Relaxed structures: LaYO4

Biaxial strain was applied to LaYO4 in the (010) plane. Positive strain is tensile. Indices refer to the conventional cell of the ordered crystal (P1). The atoms and the rest of the lattice relaxed, so that the only stress is the imposed one.

LaYO4 (P1), relaxed in r2SCAN (our DFT code):
12
Lattice="-1.0376 -1.0773 -5.3786 -1.2366 5.4283 -0.0015 5.8277 -0.0031 -0.0001" pbc="T T T"
Y 3.498 4.332 -5.349
O -0.237 3.159 -4.986
Y 2.039 1.113 -4.91
O -0.244 4.344 -4.072
O 3.824 0.335 -3.855
O 2.715 2.922 -3.741
La -1.078 2.185 -2.733
La 1.765 4.397 -2.102
O 1.02 0.767 -2.033
O 1.055 1.909 -1.067
O 3.768 3.6 -1.1
O 3.964 0.799 -1.003

LaYO4 (P1), relaxed in r2SCAN+rVV10 (our DFT code):
12
Lattice="-1.0383 -1.0765 -5.3624 -1.229 5.4139 -0.001 5.7879 -0.0041 0.0085" pbc="T T T"
Y 3.464 4.317 -5.324
O -0.232 3.141 -4.971
Y 2.005 1.11 -4.881
O -0.245 4.33 -4.056
O 3.797 0.335 -3.837
O 2.682 2.913 -3.719
La -1.071 2.179 -2.723
La 1.74 4.383 -2.088
O 1.016 0.763 -2.038
O 1.047 1.903 -1.065
O 3.746 3.591 -1.088
O 3.928 0.796 -0.989

LaYO4 (P1), relaxed in TM (VASP):
12
Lattice="-1.0438 -1.0858 -5.3715 -1.2272 5.4288 0.0038 5.7825 -0.0034 0.0153" pbc="T T T"
Y 3.458 4.325 -5.323
O -0.233 3.125 -4.979
Y 1.993 1.114 -4.875
O -0.25 4.336 -4.049
O 3.796 0.337 -3.835
O 2.672 2.921 -3.711
La -1.072 2.183 -2.722
O 1.012 0.755 -2.058
La 1.742 4.395 -2.084
O 1.039 1.913 -1.065
O 3.747 3.603 -1.082
O 3.914 0.798 -0.982

LaYO4 (P1), relaxed in PBEsol0 (our DFT code):
12
Lattice="-1.0264 -1.0698 -5.322 -1.2208 5.3724 0.0017 5.7614 -0.0012 0.0002" pbc="T T T"
Y 3.458 4.285 -5.288
Y 2.013 1.1 -4.856
O -0.228 3.131 -4.925
O -0.235 4.284 -4.031
O 3.779 0.33 -3.811
O 2.685 2.891 -3.698
La -1.064 2.161 -2.703
La 1.741 4.352 -2.075
O 1.01 0.768 -2.004
O 1.044 1.883 -1.066
O 3.725 3.564 -1.088
O 3.919 0.792 -0.992

LaYO4 (P1), +1.5% biaxial strain in the (010) plane, relaxed in r2SCAN (our DFT code):
12
Lattice="-1.0581 -1.0925 -5.3164 -1.2549 5.5096 -0.0037 5.9147 -0.003 0.0054" pbc="T T T"
Y 3.545 4.398 -5.291
O -0.269 3.231 -4.939
Y 2.084 1.121 -4.833
O -0.267 4.408 -4.013
O 3.876 0.337 -3.804
O 2.766 2.966 -3.692
La -1.105 2.217 -2.706
La 1.808 4.461 -2.067
O 1.032 0.791 -2.035
O 1.068 1.931 -1.06
O 3.816 3.648 -1.081
O 4.031 0.807 -0.982

LaYO4 (P1), +1.5% biaxial strain in the (010) plane, relaxed in PBEsol (our DFT code):
12
Lattice="-1.0507 -1.0869 -5.2729 -1.2428 5.4693 -0.0018 5.8698 -0.0002 0.0055" pbc="T T T"
Y 3.521 4.367 -5.247
O -0.261 3.202 -4.897
Y 2.064 1.115 -4.787
O -0.257 4.367 -3.976
O 3.846 0.336 -3.769
O 2.75 2.946 -3.656
La -1.093 2.202 -2.681
O 1.024 0.786 -2.025
La 1.794 4.428 -2.048
O 1.06 1.918 -1.06
O 3.784 3.624 -1.07
O 3.997 0.804 -0.975

LaYO4 (P1), +1.5% biaxial strain in the (010) plane, relaxed in r2SCAN+rVV10 (our DFT code):
12
Lattice="-1.0552 -1.0904 -5.2988 -1.2467 5.4954 -0.0039 5.8739 -0.0035 0.0103" pbc="T T T"
Y 3.514 4.384 -5.269
O -0.26 3.214 -4.921
Y 2.052 1.12 -4.807
O -0.264 4.396 -3.997
O 3.851 0.339 -3.789
O 2.735 2.958 -3.673
La -1.095 2.211 -2.695
La 1.783 4.448 -2.058
O 1.031 0.787 -2.039
O 1.063 1.926 -1.057
O 3.794 3.64 -1.073
O 3.994 0.804 -0.972

LaYO4 (P1), +1.5% biaxial strain in the (010) plane, relaxed in HSE06 (our DFT code):
12
Lattice="-1.0558 -1.0932 -5.3081 -1.2543 5.4978 -0.0001 5.9275 0.0006 -0.0005" pbc="T T T"
Y 3.56 4.389 -5.285
O -0.274 3.233 -4.922
Y 2.112 1.115 -4.836
O -0.266 4.384 -4.007
O 3.883 0.333 -3.799
O 2.786 2.959 -3.692
La -1.11 2.21 -2.703
La 1.83 4.454 -2.063
O 1.027 0.802 -2.015
O 1.067 1.927 -1.064
O 3.822 3.64 -1.084
O 4.051 0.807 -0.988

LaYO4 (P1), +1.5% biaxial strain in the (010) plane, relaxed in PBEsol0 (our DFT code):
12
Lattice="-1.0466 -1.0845 -5.2599 -1.2396 5.4529 -0.0007 5.8486 -0.0016 0.0054" pbc="T T T"
Y 3.505 4.35 -5.231
O -0.261 3.204 -4.877
Y 2.059 1.107 -4.779
O -0.258 4.348 -3.972
O 3.831 0.332 -3.761
O 2.736 2.934 -3.65
La -1.09 2.193 -2.676
O 1.022 0.792 -2.007
La 1.784 4.414 -2.04
O 1.057 1.905 -1.06
O 3.772 3.611 -1.068
O 3.986 0.799 -0.971

LaYO4 (P1), +3% biaxial strain in the (010) plane, relaxed in r2SCAN (our DFT code):
12
Lattice="-1.0886 -1.1124 -5.2588 -1.2734 5.5911 -0.0035 6.0021 -0.0031 0.0222" pbc="T T T"
Y 3.582 4.461 -5.228
O -0.314 3.301 -4.894
Y 2.124 1.123 -4.742
O -0.302 4.466 -3.954
O 3.924 0.337 -3.745
O 2.812 3.007 -3.633
La -1.136 2.249 -2.68
O 1.04 0.818 -2.046
La 1.854 4.518 -2.019
O 1.071 1.952 -1.058
O 3.863 3.693 -1.047
O 4.096 0.813 -0.95

LaYO4 (P1), +3% biaxial strain in the (010) plane, relaxed in PBEsol (our DFT code):
12
Lattice="-1.0849 -1.1081 -5.215 -1.2612 5.5501 -0.001 5.9565 -0.0002 0.0266" pbc="T T T"
Y 3.554 4.428 -5.179
O -0.309 3.273 -4.85
Y 2.101 1.114 -4.689
O -0.297 4.425 -3.914
O 3.893 0.334 -3.706
O 2.794 2.985 -3.592
La -1.126 2.232 -2.655
O 1.031 0.813 -2.04
La 1.839 4.484 -1.995
O 1.059 1.937 -1.061
O 3.83 3.669 -1.032
O 4.061 0.809 -0.937

LaYO4 (P1), +3% biaxial strain in the (010) plane, relaxed in r2SCAN+rVV10 (our DFT code):
12
Lattice="-1.0786 -1.1076 -5.2393 -1.2652 5.5766 -0.0048 5.9607 -0.0036 0.0194" pbc="T T T"
Y 3.558 4.449 -5.211
O -0.297 3.286 -4.875
Y 2.096 1.126 -4.726
O -0.291 4.457 -3.937
O 3.902 0.34 -3.736
O 2.784 3.001 -3.622
La -1.122 2.243 -2.669
O 1.042 0.813 -2.045
La 1.828 4.509 -2.019
O 1.072 1.947 -1.052
O 3.842 3.687 -1.049
O 4.06 0.811 -0.948

LaYO4 (P1), +3% biaxial strain in the (010) plane, relaxed in HSE06 (our DFT code):
12
Lattice="-1.1002 -1.118 -5.254 -1.2728 5.579 0.002 6.015 0.0006 0.032" pbc="T T T"
Y 3.585 4.449 -5.209
O -0.333 3.299 -4.88
Y 2.145 1.111 -4.723
O -0.317 4.439 -3.951
O 3.925 0.33 -3.727
O 2.825 2.998 -3.618
La -1.147 2.241 -2.678
O 1.027 0.83 -2.038
La 1.878 4.505 -1.996
O 1.055 1.947 -1.072
O 3.866 3.682 -1.031
O 4.114 0.811 -0.937

LaYO4 (P1), +3% biaxial strain in the (010) plane, relaxed in PBEsol0 (our DFT code):
12
Lattice="-1.0775 -1.1042 -5.2029 -1.2579 5.5334 -0.0005 5.935 -0.0016 0.0229" pbc="T T T"
Y 3.542 4.413 -5.168
O -0.307 3.274 -4.832
Y 2.098 1.109 -4.687
O -0.294 4.407 -3.913
O 3.879 0.332 -3.702
O 2.782 2.974 -3.591
La -1.122 2.224 -2.651
O 1.029 0.819 -2.02
La 1.83 4.471 -1.992
O 1.058 1.925 -1.06
O 3.818 3.655 -1.034
O 4.05 0.805 -0.938

LaYO4 (P1), +4.5% biaxial strain in the (010) plane, relaxed in r2SCAN (our DFT code):
12
Lattice="-1.1483 -1.1434 -5.2139 -1.292 5.6725 0.0014 6.0895 -0.0031 0.0719" pbc="T T T"
O -0.393 3.367 -4.854
Y 2.153 1.11 -4.608
O -0.376 4.519 -3.901
O 3.961 0.329 -3.662
O 2.845 3.042 -3.545
La -1.18 2.279 -2.657
O 1.033 0.844 -2.086
La 1.907 4.563 -1.936
O 1.038 1.967 -1.083
O 3.905 3.733 -0.975
O 4.157 0.814 -0.881
Y 4.74 5.66 0.069

LaYO4 (P1), +4.5% biaxial strain in the (010) plane, relaxed in PBEsol (our DFT code):
12
Lattice="-1.1569 -1.1437 -5.1762 -1.2795 5.6309 0.0059 6.0436 -0.0001 0.0908" pbc="T T T"
O -0.4 3.34 -4.811
Y 2.125 1.096 -4.539
O -0.391 4.478 -3.861
O 3.926 0.322 -3.614
O 2.821 3.016 -3.492
La -1.174 2.26 -2.634
O 1.019 0.837 -2.09
La 1.895 4.524 -1.898
O 1.009 1.951 -1.096
O 4.119 0.807 -0.854
O 3.87 3.706 -0.943
Y 4.708 5.622 0.088

LaYO4 (P1), +4.5% biaxial strain in the (010) plane, relaxed in r2SCAN+rVV10 (our DFT code):
12
Lattice="-1.1145 -1.1301 -5.1863 -1.2836 5.6578 -0.0033 6.0472 -0.0038 0.0417" pbc="T T T"
Y 3.59 4.511 -5.147
O -0.35 3.355 -4.832
Y 2.134 1.125 -4.629
O -0.334 4.513 -3.88
O 3.949 0.338 -3.675
O 2.827 3.04 -3.559
La -1.156 2.274 -2.645
O 1.047 0.841 -2.062
La 1.877 4.562 -1.966
O 1.065 1.967 -1.056
O 3.888 3.73 -1.009
O 4.123 0.814 -0.91

LaYO4 (P1), +4.5% biaxial strain in the (010) plane, relaxed in TM (VASP):
12
Lattice="-1.1106 -1.136 -5.1923 -1.2826 5.673 0.0004 6.0426 -0.0038 0.0383" pbc="T T T"
Y 3.595 4.522 -5.153
O -0.341 3.342 -4.839
Y 2.127 1.132 -4.636
O -0.333 4.522 -3.872
O 3.953 0.342 -3.681
O 2.821 3.048 -3.559
La -1.154 2.281 -2.643
O 1.048 0.83 -2.074
La 1.879 4.58 -1.973
O 1.064 1.974 -1.05
O 3.891 3.745 -1.014
O 4.112 0.818 -0.914

LaYO4 (P1), +4.5% biaxial strain in the (010) plane, relaxed in HSE06 (our DFT code):
12
Lattice="-1.2296 -1.1696 -5.2435 -1.2912 5.6603 0.0123 6.1036 0.0009 0.1636" pbc="T T T"
O -0.492 3.352 -4.863
Y 2.148 1.077 -4.498
O -0.492 4.487 -3.931
O 3.936 0.306 -3.584
O 2.827 3.022 -3.465
La -1.217 2.264 -2.665
O 0.981 0.851 -2.14
La 1.948 4.528 -1.831
O 0.942 1.957 -1.163
O 3.9 3.711 -0.866
O 4.17 0.806 -0.781
Y 4.757 5.656 0.164

LaYO4 (P1), +4.5% biaxial strain in the (010) plane, relaxed in PBEsol0 (our DFT code):
12
Lattice="-1.1451 -1.1375 -5.1616 -1.2762 5.614 0.0051 6.0216 -0.0016 0.0821" pbc="T T T"
O -0.394 3.339 -4.793
Y 2.123 1.094 -4.542
O -0.378 4.46 -3.862
O 3.914 0.322 -3.612
O 2.811 3.007 -3.495
La -1.168 2.252 -2.628
O 1.018 0.845 -2.068
La 1.884 4.513 -1.9
O 1.015 1.94 -1.094
O 3.858 3.693 -0.95
O 4.109 0.804 -0.859
Y 4.688 5.602 0.082

LaYO4 (P1), +4.5% biaxial strain in the (010) plane, other dimensions held, relaxed in r2SCAN (our DFT code):
12
Lattice="-1.0839 -1.1258 -5.3784 -1.292 5.6725 -0.0016 6.0895 -0.0031 -0.0005" pbc="T T T"
Y 3.663 4.532 -5.359
O -0.333 3.357 -5.009
Y 2.222 1.144 -4.912
O -0.309 4.519 -4.057
O 3.98 0.334 -3.846
O 2.891 3.051 -3.746
La -1.156 2.282 -2.748
La 1.926 4.6 -2.086
O 1.029 0.825 -2.026
O 1.08 1.981 -1.062
O 3.911 3.745 -1.095
O 4.183 0.835 -1.003

LaYO4 (P1), +4.5% biaxial strain in the (010) plane, other dimensions held, relaxed in PBEsol (our DFT code):
12
Lattice="-1.077 -1.1199 -5.3356 -1.2795 5.6309 0.0001 6.0433 -0.0002 0.0004" pbc="T T T"
Y 3.638 4.5 -5.314
O -0.326 3.325 -4.968
Y 2.203 1.14 -4.864
O -0.302 4.474 -4.02
O 3.951 0.333 -3.81
O 2.874 3.031 -3.709
La -1.141 2.266 -2.723
La 1.913 4.567 -2.067
O 1.017 0.821 -2.02
O 1.065 1.968 -1.065
O 3.88 3.721 -1.084
O 4.147 0.832 -0.994

LaYO4 (P1), +4.5% biaxial strain in the (010) plane, other dimensions held, relaxed in r2SCAN+rVV10 (our DFT code):
12
Lattice="-1.084 -1.1248 -5.3626 -1.2836 5.6578 -0.0012 6.0476 -0.0036 0.0081" pbc="T T T"
Y 3.625 4.516 -5.334
O -0.324 3.342 -4.992
Y 2.184 1.141 -4.883
O -0.304 4.508 -4.04
O 3.951 0.335 -3.829
O 2.854 3.042 -3.725
La -1.148 2.274 -2.737
La 1.894 4.587 -2.073
O 1.032 0.819 -2.033
O 1.076 1.975 -1.062
O 3.888 3.737 -1.084
O 4.144 0.831 -0.991

LaYO4 (P1), +4.5% biaxial strain in the (010) plane, other dimensions held, relaxed in HSE06 (our DFT code):
12
Lattice="-1.0781 -1.1251 -5.3678 -1.2913 5.6603 0.0016 6.1027 0.0006 -0.0105" pbc="T T T"
Y 3.687 4.527 -5.355
O -0.338 3.354 -4.991
Y 2.257 1.144 -4.92
O -0.311 4.489 -4.049
O 3.991 0.332 -3.843
O 2.916 3.046 -3.75
La -1.157 2.276 -2.745
La 1.956 4.592 -2.087
O 1.017 0.84 -2.004
O 1.076 1.979 -1.062
O 3.919 3.736 -1.104
O 4.202 0.835 -1.012

LaYO4 (P1), +4.5% biaxial strain in the (010) plane, other dimensions held, relaxed in PBEsol0 (our DFT code):
12
Lattice="-1.0733 -1.118 -5.322 -1.2762 5.614 0.0019 6.0215 -0.0016 0.0009" pbc="T T T"
Y 3.621 4.483 -5.298
Y 2.196 1.131 -4.857
O -0.326 3.327 -4.947
O -0.302 4.455 -4.015
O 3.934 0.329 -3.801
O 2.859 3.018 -3.703
La -1.141 2.256 -2.717
La 1.901 4.552 -2.058
O 1.016 0.827 -1.999
O 1.065 1.955 -1.062
O 3.867 3.706 -1.082
O 4.135 0.826 -0.991
